Relaxed structures: Ti4Pt4GeSi3

One point defect at a time was put into Ti4Pt4GeSi3: Si vacancy (site 1 of 3); Si vacancy (site 3 of 3); Ti vacancy (site 4 of 4). The perfect cell has 36 atoms. Its lattice was held, and the atoms relaxed.

Ti4Pt4GeSi3 (R3m), relaxed in r2SCAN:
{"group": "R3m", "cell": {"a": 4.162, "c": 40.808}, "sites": [["Ge", "3a", 0, 0, 0.2498], ["Pt", "3a", 0, 0, 0.1863], ["Pt", "3a", 0, 0, 0.4373], ["Pt", "3a", 0, 0, 0.6878], ["Pt", "3a", 0, 0, 0.9388], ["Si", "3a", 0, 0, 0.0005], ["Si", "3a", 0, 0, 0.4996], ["Si", "3a", 0, 0, 0.75], ["Ti", "3a", 0, 0, 0.1245], ["Ti", "3a", 0, 0, 0.3751], ["Ti", "3a", 0, 0, 0.6256], ["Ti", "3a", 0, 0, 0.8748]]}

Ti4Pt4GeSi3 (R3m), relaxed in PBEsol:
{"group": "R3m", "cell": {"a": 4.143, "c": 40.621}, "sites": [["Ge", "3a", 0, 0, 0.7502], ["Pt", "3a", 0, 0, 0.0613], ["Pt", "3a", 0, 0, 0.3122], ["Pt", "3a", 0, 0, 0.5627], ["Pt", "3a", 0, 0, 0.8137], ["Si", "3a", 0, 0, 0.25], ["Si", "3a", 0, 0, 0.5004], ["Si", "3a", 0, 0, 0.9995], ["Ti", "3a", 0, 0, 0.1252], ["Ti", "3a", 0, 0, 0.3744], ["Ti", "3a", 0, 0, 0.6249], ["Ti", "3a", 0, 0, 0.8755]]}

A neutral Si vacancy (site 1 of 3) in Ti4Pt4GeSi3 (R3m), 36-atom cell, spin-polarized, relaxed in r2SCAN:
35
Lattice="-6.2431 -3.6045 0 6.2431 -3.6045 0 2.081 1.2015 13.6028" pbc="T T T"
Si -2.081 -3.604 0.021
Si 2.081 -3.604 0.021
Ti 0 -4.813 1.669
Ti -2.076 -1.199 1.669
Ti 2.075 -1.198 1.669
Pt -2.082 -3.605 2.508
Pt 2.081 -3.605 2.508
Pt -0.001 0 2.563
Ge -4.147 -2.394 3.396
Ge 0 -2.421 3.396
Ge 4.146 -2.394 3.396
Ti -2.081 -3.604 5.111
Ti 2.081 -3.605 5.111
Ti 0 0 5.091
Pt -4.164 -2.404 6.001
Pt 0 -2.401 5.999
Pt 4.164 -2.404 5.999
Si -0.001 -4.806 6.816
Si -2.079 -1.2 6.816
Si 2.08 -1.203 6.816
Ti -4.162 -2.403 8.522
Ti 0 -2.402 8.52
Ti 4.163 -2.403 8.52
Pt -0.001 -4.805 9.359
Pt -2.08 -1.201 9.359
Pt 2.081 -1.203 9.359
Si -2.09 -3.599 10.193
Si 2.081 -3.615 10.193
Si 0.01 0.006 10.194
Ti 0.013 -4.813 11.909
Ti -2.093 -1.208 11.909
Ti 2.081 -1.187 11.909
Pt -2.01 -3.645 12.715
Pt 2.081 -3.522 12.715
Pt -0.071 -0.041 12.716

A neutral Si vacancy (site 1 of 3) in Ti4Pt4GeSi3 (R3m), 36-atom cell, spin-polarized, relaxed in PBEsol (doubtful):
35
Lattice="-6.2145 -3.588 0 6.2145 -3.588 0 2.0715 1.196 13.5403" pbc="T T T"
Si -2.072 -3.588 0.022
Si 2.071 -3.588 0.022
Ti 0 -4.785 1.663
Ti -2.07 -1.195 1.663
Ti 2.071 -1.196 1.663
Pt -2.072 -3.587 2.498
Pt 2.072 -3.588 2.498
Pt 0 0 2.536
Ge -4.129 -2.384 3.381
Ge 0 -2.407 3.38
Ge 4.13 -2.384 3.38
Ti -2.072 -3.588 5.088
Ti 2.072 -3.588 5.088
Ti 0.001 0 5.06
Pt -4.145 -2.393 5.973
Pt 0 -2.389 5.97
Pt 4.146 -2.393 5.97
Si -0.002 -4.784 6.785
Si -2.069 -1.194 6.785
Si 2.071 -1.197 6.785
Ti -4.143 -2.392 8.482
Ti 0 -2.392 8.481
Ti 4.143 -2.392 8.481
Pt -0.001 -4.783 9.318
Pt -2.071 -1.196 9.318
Pt 2.072 -1.197 9.318
Si -2.081 -3.582 10.147
Si 2.071 -3.599 10.147
Si 0.01 0.006 10.147
Ti 0.01 -4.79 11.855
Ti -2.082 -1.202 11.856
Ti 2.071 -1.185 11.855
Pt -2.005 -3.627 12.659
Pt 2.071 -3.51 12.659
Pt -0.068 -0.039 12.658

A neutral Si vacancy (site 3 of 3) in Ti4Pt4GeSi3 (R3m), 36-atom cell, spin-polarized, relaxed in r2SCAN:
35
Lattice="-6.2431 -3.6045 0 6.2431 -3.6045 0 2.081 1.2015 13.6028" pbc="T T T"
Ti 0 -4.806 1.677
Ti -2.081 -1.202 1.677
Ti 2.082 -1.201 1.651
Pt -2.083 -3.606 2.498
Pt 2.081 -3.602 2.495
Pt 0.002 -0.001 2.495
Ge 2.08 -6.007 3.409
Ge 0.002 -2.402 3.409
Ge 4.162 -2.404 3.409
Ti -2.081 -3.605 5.111
Ti 2.081 -3.604 5.109
Ti 0 0 5.109
Pt 2.08 -6.007 6.001
Pt 0.001 -2.403 6.002
Pt 4.162 -2.404 6.001
Si -0.008 -4.801 6.811
Si -2.081 -1.21 6.811
Si 2.089 -1.197 6.812
Ti -4.144 -2.413 8.533
Ti -0.018 -2.414 8.533
Ti 4.162 -2.382 8.533
Pt 0.073 -4.848 9.338
Pt 4.162 -4.721 9.338
Pt 2.007 -1.244 9.338
Si 2.081 -3.605 10.24
Si 0 0 10.24
Ti 0.002 -4.807 11.894
Ti 4.162 -4.804 11.894
Ti 2.08 -1.202 11.894
Pt 2.081 -3.604 12.749
Pt 0 0 12.749
Pt -2.081 -3.604 12.79
Si 2.067 -5.999 13.567
Si 0.014 -2.395 13.568
Si 4.162 -2.419 13.567

A neutral Si vacancy (site 3 of 3) in Ti4Pt4GeSi3 (R3m), 36-atom cell, spin-polarized, relaxed in PBEsol (doubtful):
35
Lattice="-6.2145 -3.588 0 6.2145 -3.588 0 2.0715 1.196 13.5403" pbc="T T T"
Ti 2.072 -1.195 1.638
Ti 0 -4.784 1.67
Ti -2.071 -1.196 1.67
Pt -2.074 -3.59 2.486
Pt 2.072 -3.584 2.483
Pt 0.003 -0.002 2.483
Ge 2.07 -5.979 3.395
Ge 0.002 -2.391 3.395
Ge 4.143 -2.394 3.395
Ti -2.072 -3.588 5.086
Ti 2.072 -3.588 5.085
Ti 0 0 5.085
Pt -4.143 -2.392 5.976
Pt 0 -2.392 5.976
Pt 4.143 -2.393 5.976
Si -0.008 -4.779 6.78
Si -2.072 -1.206 6.78
Si 2.08 -1.191 6.78
Ti -4.129 -2.401 8.495
Ti -0.015 -2.401 8.495
Ti 4.143 -2.375 8.495
Pt 0.069 -4.825 9.296
Pt 4.142 -4.704 9.296
Pt 2.001 -1.236 9.295
Si 2.071 -3.588 10.195
Si 0 0 10.195
Ti 0.005 -4.787 11.84
Ti 4.143 -4.778 11.84
Ti 2.067 -1.198 11.84
Pt -2.071 -3.588 12.721
Pt 2.071 -3.588 12.692
Pt 0 0 12.692
Si 2.059 -5.972 13.503
Si 0.013 -2.384 13.504
Si 4.143 -2.407 13.503

A neutral Ti vacancy (site 4 of 4) in Ti4Pt4GeSi3 (R3m), 36-atom cell, relaxed in r2SCAN:
35
Lattice="-6.2431 -3.6045 0 6.2431 -3.6045 0 2.081 1.2015 13.6028" pbc="T T T"
Ti 0 -4.79 1.653
Ti -2.067 -1.21 1.653
Ti 2.064 -1.211 1.652
Pt -2.085 -3.607 2.487
Pt 2.085 -3.609 2.49
Pt 6.241 -3.599 2.49
Ge -4.162 -2.407 3.413
Ge 0.002 -2.402 3.418
Ge 4.159 -2.401 3.413
Ti -2.069 -3.598 5.117
Ti 2.083 -3.621 5.118
Ti 6.23 -3.595 5.118
Pt -4.162 -2.426 6.022
Pt 0.02 -2.391 6.02
Pt 4.142 -2.391 6.022
Si 0 -4.805 6.826
Si -2.08 -1.202 6.826
Si 2.082 -1.201 6.857
Ti 2.082 -6.005 8.563
Ti 0.001 -2.403 8.562
Ti 4.165 -2.404 8.563
Pt 0.001 -4.805 9.349
Pt -2.08 -1.201 9.349
Pt 2.083 -1.2 9.449
Si -2.079 -3.603 10.193
Si 2.082 -3.604 10.195
Si 0.001 0 10.195
Ti 0 -4.806 11.873
Ti -2.081 -1.202 11.873
Pt -2.125 -3.63 12.708
Pt 2.081 -3.561 12.71
Pt 0.038 -0.022 12.71
Si 0.009 -2.398 13.555
Si 4.152 -2.399 13.557
Si 2.079 1.19 13.557

A neutral Ti vacancy (site 4 of 4) in Ti4Pt4GeSi3 (R3m), 36-atom cell, relaxed in PBEsol:
35
Lattice="-6.2145 -3.588 0 6.2145 -3.588 0 2.0715 1.196 13.5403" pbc="T T T"
Ti 0 -4.765 1.644
Ti -2.055 -1.206 1.644
Ti 2.054 -1.206 1.644
Pt -2.076 -3.591 2.478
Pt 2.077 -3.593 2.478
Pt 6.213 -3.58 2.478
Ge -4.143 -2.395 3.4
Ge 0.003 -2.39 3.403
Ge 4.14 -2.39 3.4
Ti -2.06 -3.582 5.094
Ti 2.073 -3.604 5.094
Ti 6.201 -3.578 5.094
Pt -4.143 -2.415 5.995
Pt 0.019 -2.381 5.992
Pt 4.123 -2.381 5.995
Si 0 -4.783 6.793
Si -2.071 -1.196 6.793
Si 2.071 -1.196 6.832
Ti -4.143 -2.394 8.524
Ti 0.002 -2.391 8.522
Ti 4.142 -2.391 8.524
Pt 0 -4.783 9.306
Pt -2.071 -1.196 9.306
Pt 2.072 -1.196 9.417
Si -2.069 -3.587 10.145
Si 2.072 -3.59 10.145
Si 6.213 -3.587 10.145
Ti 0 -4.784 11.82
Ti -2.071 -1.196 11.82
Pt -2.123 -3.618 12.646
Pt 2.072 -3.53 12.647
Pt 0.05 -0.029 12.647
Si 2.071 -5.979 13.493
Si -0.001 -2.392 13.493
Si 4.143 -2.393 13.493
